Crystal record: FeNiAu2 (P4mm)

FeNiAu2 was derived from FeNiCu2 (P4mm) by replacing Cu by Au.

How was it computed?
Structure relaxed by PBEsol in the program VASP. Relaxed separately: the machine-learned potential PET-OMat-S.

Computing times, on virtual CPUs of a shared Intel Xeon server
Method | k-points | One run
PBEsol (VASP) | 15×15×6 | not given
r2SCAN (GPAW) | 15×15×6 | 4.5 min on 8 CPUs
PET-OMat-S | n/a | under 1 s on 1 CPU
PBEsol+DMFT (w2dynamics) | 22×22×8 | not given
One run is the wall time to compute the 4-atom cell from scratch, at fixed geometry with those k-points, plus any analysis of its bands, orbitals and charges, which differs between methods. DMFT's k-points and times are for primitive cells, which can have fewer atoms, and one run covers its bands and all the iterations of its loop.

The anisotropy is the energy with the spins across an axis, as a mean over such directions, less that with them along it. Here that axis is the crystal's main axis of symmetry. It is the spin-orbit part alone, with no dipolar or shape energy, for a perfectly ordered crystal at 0 K, from the magnetic force theorem on a finer k-mesh than the one listed (in the first method, 23×23×9). In tests on 17 metals, PBEsol gave the measured sign for 16, but came within a factor of two for only 10. Bulk FeNiAu2 was computed with parallel spins. At its relaxed geometry under PBEsol, one antiparallel start ends within 15 meV per magnetic atom, so the true order is left open.

What does the calculation predict?
Formation energy (eV/atom): PBEsol gives 0.063, PET-OMat-S gives 0.054
Spin moment per atom (μB): PBEsol gives 0.87
Volume per atom (Å³): PBEsol gives 14.05, PET-OMat-S gives 14.74
Magnetocrystalline anisotropy (positive for an easy axis), in meV/atom: PBEsol gives −0.128

It has no band gap in PBEsol, and the states at the Fermi level are mainly Fe d and Ni d. The hybrid HSE06 in the program VASP has no result, as it failed a test of convergence. The force field EAM has no result, as it relaxes the crystal to another structure. Dynamical mean-field theory (PBEsol+DMFT in w2dynamics; U = 6.6 eV and J = 0.82 eV on Fe d; U = 8.5 eV and J = 0.93 eV on Ni d) describes the paramagnet at 600 K. Such results depend on U and J. The paramagnet is a bad metal, in which d electrons of Fe scatter too strongly to form quasiparticles, so it has no mass enhancement. It has unscreened d moments of up to 2.6 μB.

What is known of its stability?
At 0 K, PBEsol finds no imaginary vibration at the zone centre. In PBEsol it is unstable against its elements.

Where are the atoms?
The crystal is tetragonal (P4mm). Its primitive cell in extended XYZ format, in Å:
4
Lattice="2.7817 0 0 0 2.7817 0 0 0 7.264" pbc="T T T"
Fe 0 0 0.165
Ni 1.391 1.391 1.564
Au 0 0 3.374
Au 1.391 1.391 5.565